ZrVAl (Amm2)

The starting structure is Materials Project mp-1215306.

VASP relaxed the atoms and the lattice in PBE, with PBE PAW potentials (Al, V_pv, Zr_sv), a 520 eV cutoff, Gaussian smearing of 0.1 eV and 3×6×6 k-points along the computed cell's own vectors. The spins are collinear and spin–orbit coupling is left out, so no moment has an orbital part. An atom's moment is the part within a sphere round it, so the atoms' moments needn't add up to the cell's.

Computing times, on virtual CPUs of a shared Intel Xeon server
Method | k-points | Work | Runs | Total CPU time
PBE (VASP) | 3×6×6 | 1 cell of 12 atoms, relaxed | 6 | 9.2 h
A total includes any relaxation, mostly from another method's geometry, and further runs for band edges, spin states, other properties or references, whose cells and meshes can differ.

The PBE formation energy is against the pure elements, each relaxed by the same method, and has no fitted corrections. In a test on known compounds, such values lay typically 0.05 eV per atom from measured enthalpies, and over 0.18 in one case of ten. It doesn't show whether the crystal is stable against other compounds.

The crystal is orthorhombic (Amm2). Its 12-atom cell in JSON:
{"lattice_angstrom": [[8.7494, 0.0, 0.0], [0.0, 2.6311, 4.5215], [0.0, -2.6311, 4.5215]], "species": ["Al", "Al", "Al", "Al", "V", "V", "V", "V", "Zr", "Zr", "Zr", "Zr"], "fractional": [[0.2456, 0.9962, 0.9962], [0.7544, 0.9962, 0.9962], [0.5, 0.8312, 0.3403], [0.5, 0.3403, 0.8312], [0.5, 0.8305, 0.8305], [0.0, 0.1805, 0.6447], [0.0, 0.6447, 0.1805], [0.0, 0.1732, 0.1732], [0.3123, 0.3335, 0.3335], [0.1851, 0.67, 0.67], [0.8149, 0.67, 0.67], [0.6877, 0.3335, 0.3335]]}

Spin moments in μB, in the same order of atoms:
PBE: 0.00 0.00 0.00 0.00 0.00 0.00 0.00 0.00 0.00 0.00 0.00 0.00

Net spin moment of the 12-atom cell: PBE gives 0.00 μB
Formation energy: PBE gives −0.277 eV/atom
Volume: PBE gives 17.35 Å³ per atom

In PBE the state given has no atom with a moment of 0.1 μB or more, and no gap or one of under 0.1 eV. Its spins started with sizes of 2.5 μB on V. The crystal was first relaxed from a start with parallel spins, and two other patterns of signs were then tried at that geometry. Both ended with much the same moments as the first. An order that wasn't tried may lie lower. The relaxation kept the symmetry of the atoms and their starting spins. Any distortions of under 0.02 Å were then averaged out.